Relaxed structures: CaRhAl5

In CaRhAl5, one Al atom in 20 (12-fold site) was replaced by Ga, Cd or Pb. All runs used one cell of 28 atoms, in which the atoms and the lattice relaxed.

CaRhAl5 (P4/mmm), relaxed in r2SCAN (our DFT code):
{"group": "P4/mmm", "cell": {"a": 4.291, "c": 6.884}, "sites": [["Al", "1c", 0.5, 0.5, 0], ["Al", "4i", 0, 0.5, 0.3052], ["Ca", "1a", 0, 0, 0], ["Rh", "1b", 0, 0, 0.5]]}

CaRhAl5 (P4/mmm), relaxed in LDA (VASP):
{"group": "P4/mmm", "cell": {"a": 4.237, "c": 6.817}, "sites": [["Al", "1c", 0.5, 0.5, 0], ["Al", "4i", 0, 0.5, 0.3032], ["Ca", "1a", 0, 0, 0], ["Rh", "1b", 0, 0, 0.5]]}

CaRhAl5 (P4/mmm), relaxed in SOGGA11 (VASP):
{"group": "P4/mmm", "cell": {"a": 4.352, "c": 7.069}, "sites": [["Al", "1c", 0.5, 0.5, 0], ["Al", "4i", 0, 0.5, 0.3109], ["Ca", "1a", 0, 0, 0], ["Rh", "1b", 0, 0, 0.5]]}

CaRhAl5 (P4/mmm), relaxed in HSE06 (our DFT code):
{"group": "P4/mmm", "cell": {"a": 4.288, "c": 6.898}, "sites": [["Al", "1c", 0.5, 0.5, 0], ["Al", "4i", 0, 0.5, 0.3063], ["Ca", "1a", 0, 0, 0], ["Rh", "1b", 0, 0, 0.5]]}

CaRhAl5 (P4/mmm), relaxed in HSEsol (our DFT code):
{"group": "P4/mmm", "cell": {"a": 4.26, "c": 6.853}, "sites": [["Al", "1c", 0.5, 0.5, 0], ["Al", "4i", 0, 0.5, 0.3057], ["Ca", "1a", 0, 0, 0], ["Rh", "1b", 0, 0, 0.5]]}

Ga substituting for Al (12-fold site) in CaRhAl5 (P4/mmm), 1 in 20, relaxed in r2SCAN (our DFT code):
{"group": "I4/mmm", "cell": {"a": 8.576, "c": 13.773}, "sites": [["Al", "2b", 0, 0, 0.5], ["Al", "4c", 0, 0.5, 0], ["Al", "16n", 0, 0.2489, 0.3481], ["Al", "16n", 0, 0.2522, 0.1535], ["Ca", "8h", 0.2484, 0.2484, 0], ["Ga", "2a", 0, 0, 0], ["Rh", "8f", 0.25, 0.25, 0.25]]}

Ga substituting for Al (12-fold site) in CaRhAl5 (P4/mmm), 1 in 20, relaxed in PBEsol (our DFT code):
{"group": "I4/mmm", "cell": {"a": 8.523, "c": 13.771}, "sites": [["Al", "2a", 0, 0, 0], ["Al", "4c", 0, 0.5, 0], ["Al", "16n", 0, 0.249, 0.1514], ["Al", "16n", 0, 0.2518, 0.3469], ["Ca", "8h", 0.2484, 0.2484, 0.5], ["Ga", "2b", 0, 0, 0.5], ["Rh", "8f", 0.25, 0.25, 0.25]]}

Ga substituting for Al (12-fold site) in CaRhAl5 (P4/mmm), 1 in 20, relaxed in SOGGA11 (VASP):
{"group": "I4/mmm", "cell": {"a": 8.699, "c": 14.149}, "sites": [["Al", "2a", 0, 0, 0], ["Al", "4c", 0, 0.5, 0], ["Al", "16n", 0, 0.2485, 0.1546], ["Al", "16n", 0, 0.2523, 0.3435], ["Ca", "8h", 0.2482, 0.2482, 0.5], ["Ga", "2b", 0, 0, 0.5], ["Rh", "8f", 0.25, 0.25, 0.25]]}

Ga substituting for Al (12-fold site) in CaRhAl5 (P4/mmm), 1 in 20, relaxed in HSE06 (our DFT code):
{"group": "I4/mmm", "cell": {"a": 8.575, "c": 13.779}, "sites": [["Al", "2b", 0, 0, 0.5], ["Al", "4c", 0, 0.5, 0], ["Al", "16n", 0, 0.2491, 0.3475], ["Al", "16n", 0, 0.2517, 0.1537], ["Ca", "8h", 0.2488, 0.2488, 0], ["Ga", "2a", 0, 0, 0], ["Rh", "8f", 0.25, 0.25, 0.25]]}

Ga substituting for Al (12-fold site) in CaRhAl5 (P4/mmm), 1 in 20, relaxed in HSEsol (our DFT code):
{"group": "I4/mmm", "cell": {"a": 8.515, "c": 13.692}, "sites": [["Al", "2a", 0, 0, 0], ["Al", "4c", 0, 0.5, 0], ["Al", "16n", 0, 0.2492, 0.1523], ["Al", "16n", 0, 0.2515, 0.3466], ["Ca", "8h", 0.2487, 0.2487, 0.5], ["Ga", "2b", 0, 0, 0.5], ["Rh", "8f", 0.25, 0.25, 0.25]]}

Cd substituting for Al (12-fold site) in CaRhAl5 (P4/mmm), 1 in 20, relaxed in r2SCAN (our DFT code):
{"group": "I4/mmm", "cell": {"a": 8.61, "c": 13.813}, "sites": [["Al", "2a", 0, 0, 0], ["Al", "4c", 0, 0.5, 0], ["Al", "16n", 0, 0.2486, 0.1526], ["Al", "16n", 0, 0.2549, 0.3462], ["Ca", "8h", 0.2482, 0.2482, 0], ["Cd", "2b", 0, 0, 0.5], ["Rh", "8f", 0.25, 0.25, 0.25]]}

Cd substituting for Al (12-fold site) in CaRhAl5 (P4/mmm), 1 in 20, relaxed in PBEsol (our DFT code):
{"group": "I4/mmm", "cell": {"a": 8.564, "c": 13.768}, "sites": [["Al", "2a", 0, 0, 0], ["Al", "4c", 0, 0.5, 0], ["Al", "16n", 0, 0.2488, 0.1521], ["Al", "16n", 0, 0.254, 0.3471], ["Ca", "8h", 0.2479, 0.2479, 0], ["Cd", "2b", 0, 0, 0.5], ["Rh", "8f", 0.25, 0.25, 0.25]]}

Cd substituting for Al (12-fold site) in CaRhAl5 (P4/mmm), 1 in 20, relaxed in SOGGA11 (VASP):
{"group": "I4/mmm", "cell": {"a": 8.736, "c": 14.201}, "sites": [["Al", "2a", 0, 0, 0], ["Al", "4c", 0, 0.5, 0], ["Al", "16n", 0, 0.2479, 0.1557], ["Al", "16n", 0, 0.2543, 0.3433], ["Ca", "8h", 0.2476, 0.2476, 0], ["Cd", "2b", 0, 0, 0.5], ["Rh", "8f", 0.25, 0.25, 0.25]]}

Cd substituting for Al (12-fold site) in CaRhAl5 (P4/mmm), 1 in 20, relaxed in HSE06 (our DFT code):
{"group": "I4/mmm", "cell": {"a": 8.601, "c": 13.86}, "sites": [["Al", "2a", 0, 0, 0], ["Al", "4c", 0, 0.5, 0], ["Al", "16n", 0, 0.2486, 0.1532], ["Al", "16n", 0, 0.2549, 0.3456], ["Ca", "8h", 0.2479, 0.2479, 0], ["Cd", "2b", 0, 0, 0.5], ["Rh", "8f", 0.25, 0.25, 0.25]]}

Cd substituting for Al (12-fold site) in CaRhAl5 (P4/mmm), 1 in 20, relaxed in HSEsol (our DFT code):
{"group": "I4/mmm", "cell": {"a": 8.542, "c": 13.76}, "sites": [["Al", "2a", 0, 0, 0], ["Al", "4c", 0, 0.5, 0], ["Al", "16n", 0, 0.2491, 0.153], ["Al", "16n", 0, 0.2537, 0.3461], ["Ca", "8h", 0.248, 0.248, 0], ["Cd", "2b", 0, 0, 0.5], ["Rh", "8f", 0.25, 0.25, 0.25]]}

Pb substituting for Al (12-fold site) in CaRhAl5 (P4/mmm), 1 in 20, relaxed in r2SCAN (our DFT code):
{"group": "I4/mmm", "cell": {"a": 8.631, "c": 13.863}, "sites": [["Al", "2b", 0, 0, 0.5], ["Al", "4c", 0, 0.5, 0], ["Al", "16n", 0, 0.2447, 0.3482], ["Al", "16n", 0, 0.2654, 0.1562], ["Ca", "8h", 0.2492, 0.2492, 0.5], ["Pb", "2a", 0, 0, 0], ["Rh", "8f", 0.25, 0.25, 0.25]]}

Pb substituting for Al (12-fold site) in CaRhAl5 (P4/mmm), 1 in 20, relaxed in PBEsol (our DFT code):
{"group": "I4/mmm", "cell": {"a": 8.582, "c": 13.839}, "sites": [["Al", "2a", 0, 0, 0], ["Al", "4c", 0, 0.5, 0], ["Al", "16n", 0, 0.2449, 0.1514], ["Al", "16n", 0, 0.2648, 0.3444], ["Ca", "8h", 0.249, 0.249, 0], ["Pb", "2b", 0, 0, 0.5], ["Rh", "8f", 0.25, 0.25, 0.25]]}

Pb substituting for Al (12-fold site) in CaRhAl5 (P4/mmm), 1 in 20, relaxed in LDA (VASP):
{"group": "I4/mmm", "cell": {"a": 8.519, "c": 13.741}, "sites": [["Al", "2a", 0, 0, 0], ["Al", "4c", 0, 0.5, 0], ["Al", "16n", 0, 0.2449, 0.151], ["Al", "16n", 0, 0.265, 0.3446], ["Ca", "8h", 0.2491, 0.2491, 0], ["Pb", "2b", 0, 0, 0.5], ["Rh", "8f", 0.25, 0.25, 0.25]]}

Pb substituting for Al (12-fold site) in CaRhAl5 (P4/mmm), 1 in 20, relaxed in SOGGA11 (VASP):
{"group": "I4/mmm", "cell": {"a": 8.753, "c": 14.201}, "sites": [["Al", "2a", 0, 0, 0], ["Al", "4c", 0, 0.5, 0], ["Al", "16n", 0, 0.244, 0.1547], ["Al", "16n", 0, 0.2625, 0.3416], ["Ca", "8h", 0.249, 0.249, 0], ["Pb", "2b", 0, 0, 0.5], ["Rh", "8f", 0.25, 0.25, 0.25]]}

Pb substituting for Al (12-fold site) in CaRhAl5 (P4/mmm), 1 in 20, relaxed in HSE06 (our DFT code):
{"group": "I4/mmm", "cell": {"a": 8.623, "c": 13.879}, "sites": [["Al", "2b", 0, 0, 0.5], ["Al", "4c", 0, 0.5, 0], ["Al", "16n", 0, 0.2447, 0.3476], ["Al", "16n", 0, 0.2645, 0.1565], ["Ca", "8h", 0.2489, 0.2489, 0.5], ["Pb", "2a", 0, 0, 0], ["Rh", "8f", 0.25, 0.25, 0.25]]}

Pb substituting for Al (12-fold site) in CaRhAl5 (P4/mmm), 1 in 20, relaxed in HSEsol (our DFT code):
{"group": "I4/mmm", "cell": {"a": 8.563, "c": 13.791}, "sites": [["Al", "2a", 0, 0, 0], ["Al", "4c", 0, 0.5, 0], ["Al", "16n", 0, 0.2449, 0.152], ["Al", "16n", 0, 0.2639, 0.3438], ["Ca", "8h", 0.249, 0.249, 0], ["Pb", "2b", 0, 0, 0.5], ["Rh", "8f", 0.25, 0.25, 0.25]]}
